Relaxed structures: MnGeN2

Biaxial strain was applied to MnGeN2 in the (0001) plane. Positive strain is tensile. Indices refer to the conventional cell of the ordered crystal (P3m1). The atoms and the rest of the lattice relaxed, so that the only stress is the imposed one.

MnGeN2 (P3m1), -2% biaxial strain in the (0001) plane, spin-polarized, not the ground state, relaxed in PBE (VASP):
{"group": "P3m1", "cell": {"a": 2.983, "c": 5.685}, "sites": [["Ge", "1c", "2/3", "1/3", 0.0179], ["Mn", "1a", 0, 0, 0.5054], ["N", "1a", 0, 0, 0.8732], ["N", "1c", "2/3", "1/3", 0.3536]]}

MnGeN2 (P3m1), -1% biaxial strain in the (0001) plane, spin-polarized, not the ground state, relaxed in PBE (VASP):
{"group": "P3m1", "cell": {"a": 3.013, "c": 5.659}, "sites": [["Ge", "1c", "2/3", "1/3", 0.0173], ["Mn", "1a", 0, 0, 0.5031], ["N", "1a", 0, 0, 0.8754], ["N", "1c", "2/3", "1/3", 0.3542]]}

MnGeN2 (P3m1), +1% biaxial strain in the (0001) plane, spin-polarized, not the ground state, relaxed in PBE (VASP):
{"group": "P3m1", "cell": {"a": 3.074, "c": 5.614}, "sites": [["Ge", "1c", "2/3", "1/3", 0.0165], ["Mn", "1a", 0, 0, 0.4986], ["N", "1a", 0, 0, 0.8794], ["N", "1c", "2/3", "1/3", 0.3555]]}

MnGeN2 (P3m1), +2% biaxial strain in the (0001) plane, spin-polarized, not the ground state, relaxed in PBE (VASP):
{"group": "P3m1", "cell": {"a": 3.105, "c": 5.595}, "sites": [["Ge", "1c", "2/3", "1/3", 0.0164], ["Mn", "1a", 0, 0, 0.4972], ["N", "1a", 0, 0, 0.8811], ["N", "1c", "2/3", "1/3", 0.3553]]}

MnGeN2 (P3m1), +2% biaxial strain in the (0001) plane, other dimensions held, spin-polarized, not the ground state, relaxed in PBE (VASP):
{"group": "P3m1", "cell": {"a": 3.105, "c": 5.635}, "sites": [["Ge", "1c", "2/3", "1/3", 0.017], ["Mn", "1a", 0, 0, 0.4969], ["N", "1a", 0, 0, 0.8815], ["N", "1c", "2/3", "1/3", 0.3546]]}
